Computed properties of TlGaAsBr (Fmmm)

This crystal was derived from TlInAsBr (Fmmm; itself made from TlInTe2 by substitution) by replacing In by Ga.

Method
We optimised the atoms and lattice with plane-wave PBEsol in VASP, keeping the symmetry. For comparison we relaxed it with the machine-learned potential MACE-MPA-0.

Computing times, on virtual CPUs of a shared server
Method | k-points | One run
PBEsol (VASP) | 7×7×7 | 4.6 min on 2 CPUs
MACE-MPA-0 | n/a | under 1 s on 1 CPU
One run is the wall time to compute the 8-atom cell from scratch, at fixed geometry with those k-points, plus any analysis of its bands, orbitals and charges, which differs between methods.

The density of states is a broadened average over interpolated bands, and can be 20% or more from the value at the Fermi level itself. The formation energy's elemental references include the Br2 molecule.

Structure
The crystal is orthorhombic (Fmmm). Its primitive cell in POSCAR format:
TlGaAsBr
1.0
7.9735 0.0804 0
3.7429 4.0197 3.2902
4.2306 -3.9393 3.2902
As Br Ga Tl
2 2 2 2
Direct
0.6754 0.3246 0.6754
0.3246 0.6754 0.3246
0.1621 0.1621 0.8379
0.8379 0.8379 0.1621
0.7072 0.2928 0.2928
0.2928 0.7072 0.7072
0.75 0.75 0.75
0.25 0.25 0.25

Stability
At 0 K, MACE-MPA-0 finds a vibration that is very soft or unstable.

Properties
Method | Formation energy (eV/atom) | Volume per atom (Å³) | Density of states at E_F (states/eV per atom)
PBEsol | −0.309 | 26.12 | 0.14
MACE-MPA-0 | −0.371 | 28.83 | n/a

It has no band gap in PBEsol.